Relaxed structures: RuH

Films of RuH were cut with (001) or (110) faces. Each has the bulk's composition, and bare surfaces. The in-plane lattice was held at the bulk's, and all atoms relaxed.

RuH (Fm-3m), relaxed in r2SCAN (our DFT code):
{"group": "Fm-3m", "cell": {"a": 3.97}, "sites": [["H", "4b", 0, 0, 0.5], ["Ru", "4a", 0, 0, 0]]}

RuH (Fm-3m), relaxed in PBEsol (Quantum ESPRESSO):
{"group": "Fm-3m", "cell": {"a": 3.952}, "sites": [["H", "4b", 0, 0, 0.5], ["Ru", "4a", 0, 0, 0]]}

The (001) surface of RuH (Fm-3m), 11.9 Å film, relaxed in r2SCAN (our DFT code):
12
Lattice="2.8074 0 0 0 2.8074 0 0 0 22.8869" pbc="T T F"
H 0 0 6.046
Ru 1.404 1.404 6.594
Ru 0 0 8.363
H 1.404 1.404 8.656
H 0 0 10.254
Ru 1.404 1.404 10.5
Ru 0 0 12.387
H 1.404 1.404 12.633
H 0 0 14.231
Ru 1.404 1.404 14.524
Ru 0 0 16.293
H 1.404 1.404 16.841

The (001) surface of RuH (Fm-3m), 11.9 Å film, relaxed in PBEsol (Quantum ESPRESSO):
12
Lattice="2.7947 0 0 0 2.7947 0 0 0 22.8869" pbc="T T F"
H 0 0 6.083
Ru 1.397 1.397 6.619
Ru 0 0 8.399
H 1.397 1.397 8.612
H 0 0 10.307
Ru 1.397 1.397 10.493
Ru 0 0 12.394
H 1.397 1.397 12.58
H 0 0 14.275
Ru 1.397 1.397 14.488
Ru 0 0 16.268
H 1.397 1.397 16.804

The (110) surface of RuH (Fm-3m), 11.2 Å film, relaxed in r2SCAN (our DFT code):
16
Lattice="2.8074 0 0 0 3.9702 0 0 0 22.7875" pbc="T T F"
H 1.404 0 6.465
Ru 1.404 1.985 6.658
Ru 0 0 7.812
H 0 1.985 7.93
H 1.404 0 9.205
Ru 1.404 1.985 9.328
Ru 0 0 10.696
H 0 1.985 10.707
H 1.404 0 12.081
Ru 1.404 1.985 12.092
Ru 0 0 13.459
H 0 1.985 13.582
H 1.404 0 14.857
Ru 1.404 1.985 14.976
Ru 0 0 16.13
H 0 1.985 16.323

The (110) surface of RuH (Fm-3m), 11.2 Å film, relaxed in PBEsol (Quantum ESPRESSO):
16
Lattice="2.7947 0 0 0 3.9524 0 0 0 22.7875" pbc="T T F"
H 1.397 0 6.472
Ru 1.397 1.976 6.675
Ru 0 0 7.836
H 0 1.976 7.934
H 1.397 0 9.233
Ru 1.397 1.976 9.337
Ru 0 0 10.695
H 0 1.976 10.71
H 1.397 0 12.078
Ru 1.397 1.976 12.092
Ru 0 0 13.45
H 0 1.976 13.555
H 1.397 0 14.854
Ru 1.397 1.976 14.952
Ru 0 0 16.112
H 0 1.976 16.316
